Crystal record: MgSn4S5 (I4/m)

MgSn4S5 was modelled from CdSn4Te5 (I4) by replacing Cd by Mg, then replacing Te by S.

Structure relaxed by r2SCAN in the program VASP. Relaxed separately: the hybrid HSE06 (VASP), PBEsol (VASP) and the machine-learned potential MACE-MPA-0.

Computing times, on virtual CPUs of a shared Intel Xeon server
Method | k-points | One run
r2SCAN (VASP) | 4×4×4 | 4.2 min on 1 CPU
PBEsol (VASP) | 4×4×4 | 82 s on 1 CPU
HSE06 (VASP) | 3×3×3 | 4.2 min on 16 CPUs
MACE-MPA-0 | n/a | under 1 s on 1 CPU
One run is the wall time to compute the 10-atom cell from scratch, at fixed geometry with those k-points, plus any analysis of its bands, orbitals and charges, which differs between methods. Semilocal runs correct the energies, forces and stresses of HSE06 (VASP) for a coarse k-mesh, and a single run's time leaves them out.

The formation energy's elemental references include the S8 molecule. The HSE06 k-mesh is coarse, which can put its gap about 0.05 eV off.

data_MgSn4S5
_symmetry_space_group_name_H-M 'I4/m'
_symmetry_Int_Tables_number 87
_cell_length_a 9.141
_cell_length_b 9.141
_cell_length_c 5.736
_cell_angle_alpha 90
_cell_angle_beta 90
_cell_angle_gamma 90
loop_
_atom_site_label
_atom_site_fract_x
_atom_site_fract_y
_atom_site_fract_z
Mg1 0 0 0
Sn1 0.3904 0.2054 0
S1 0 0 0.5
S2 0.11 0.2601 0

Mg has 6 S at 2.58 to 2.87 Å; Sn has 6 S at 2.61 to 3.31 Å.

Property | r2SCAN | HSE06 | PBEsol | MACE-MPA-0
Band gap (eV) | 1.06 | 1.17 | 0.35 | n/a
Formation energy (eV/atom) | −0.629 | −0.557 | −0.625 | −0.574
Volume per atom (Å³) | 23.96 | 23.81 | 22.90 | 24.27
Harmonic-mean electron mass (m_e) | 0.352 | n/a | 0.192 | n/a
Harmonic-mean hole mass (m_e) | n/a | n/a | 0.24 | n/a
Highest TO phonon at Γ (cm⁻¹) | n/a | n/a | 254 | 231

In r2SCAN the gap is nearly direct; the valence edge is mainly S p and Sn s; the conduction edge is mainly Sn p.

At 0 K, r2SCAN finds it unstable against strain, though local-orbital PBEsol in the program SIESTA finds no imaginary vibration at the zone centre.